Relaxed structures: LiLa2RuO6

In LiLa2RuO6, every La atom was replaced by Y, Nd or Lu. Each began in the structure of LiLa2RuO6, and the atoms and the lattice relaxed within its symmetry.

LiLa2RuO6 (P21/c), spin-polarized, not the ground state, relaxed in HSE06 (our DFT code):
{"group": "P2_1/c", "cell": {"a": 5.525, "b": 5.688, "c": 9.56, "beta": 125.19}, "sites": [["La", "4e", 0.2387, 0.0531, 0.7489], ["Li", "2a", 0, 0, 0], ["O", "4e", 0.1751, 0.1928, 0.4576], ["O", "4e", 0.2635, 0.7196, 0.4541], ["O", "4e", 0.3432, 0.0236, 0.2599], ["Ru", "2d", 0.5, 0, 0.5]]}

LiY2RuO6 (P21/c), spin-polarized, not the ground state, relaxed in HSE06 (our DFT code):
{"group": "P2_1/c", "cell": {"a": 5.259, "b": 5.654, "c": 9.118, "beta": 124.25}, "sites": [["Li", "2a", 0, 0, 0], ["O", "4e", 0.1447, 0.1799, 0.4455], ["O", "4e", 0.2631, 0.7088, 0.436], ["O", "4e", 0.3762, 0.0448, 0.2583], ["Ru", "2d", 0.5, 0, 0.5], ["Y", "4e", 0.2263, 0.0772, 0.7473]]}

LiLu2RuO6 (P21/c), spin-polarized, relaxed in PBEsol (VASP):
{"group": "P2_1/c", "cell": {"a": 5.151, "b": 5.588, "c": 8.974, "beta": 123.75}, "sites": [["Li", "2a", 0, 0, 0], ["Lu", "4e", 0.2204, 0.0816, 0.7463], ["O", "4e", 0.1339, 0.1823, 0.4425], ["O", "4e", 0.2586, 0.703, 0.4315], ["O", "4e", 0.3844, 0.0486, 0.2557], ["Ru", "2d", 0.5, 0, 0.5]]}

LiLu2RuO6 (P21/c), spin-polarized, relaxed in r2SCAN (our DFT code):
{"group": "P2_1/c", "cell": {"a": 5.179, "b": 5.585, "c": 9.032, "beta": 123.59}, "sites": [["Li", "2a", 0, 0, 0], ["Lu", "4e", 0.2203, 0.0793, 0.7459], ["O", "4e", 0.1358, 0.1823, 0.4422], ["O", "4e", 0.2562, 0.7042, 0.4301], ["O", "4e", 0.3874, 0.0506, 0.2578], ["Ru", "2d", 0.5, 0, 0.5]]}

LiLu2RuO6 (P21/c), held on the lattice of LiLa2RuO6, spin-polarized, relaxed in HSE06 (our DFT code):
{"group": "P2_1/c", "cell": {"a": 5.525, "b": 5.689, "c": 9.559, "beta": 125.2}, "sites": [["Li", "2a", 0, 0, 0], ["Lu", "4e", 0.2182, 0.0587, 0.7303], ["O", "4e", 0.158, 0.1716, 0.4586], ["O", "4e", 0.2409, 0.7213, 0.4073], ["O", "4e", 0.4045, 0.0786, 0.2736], ["Ru", "2d", 0.5, 0, 0.5]]}

LiLu2RuO6 (P21/c), held on the lattice of LiLa2RuO6, spin-polarized, relaxed in PBEsol (VASP):
{"group": "P2_1/c", "cell": {"a": 5.49, "b": 5.648, "c": 9.503, "beta": 125.18}, "sites": [["Li", "2a", 0, 0, 0], ["Lu", "4e", 0.2187, 0.0692, 0.7416], ["O", "4e", 0.1491, 0.1815, 0.4423], ["O", "4e", 0.2429, 0.7131, 0.416], ["O", "4e", 0.4096, 0.0665, 0.27], ["Ru", "2d", 0.5, 0, 0.5]]}

LiLu2RuO6 (P21/c), held on the lattice of LiLa2RuO6, spin-polarized, relaxed in r2SCAN (our DFT code):
{"group": "P2_1/c", "cell": {"a": 5.548, "b": 5.648, "c": 9.599, "beta": 125.25}, "sites": [["Li", "2a", 0, 0, 0], ["Lu", "4e", 0.2174, 0.0598, 0.7316], ["O", "4e", 0.155, 0.1751, 0.4557], ["O", "4e", 0.2377, 0.7176, 0.4072], ["O", "4e", 0.4077, 0.0776, 0.2729], ["Ru", "2d", 0.5, 0, 0.5]]}
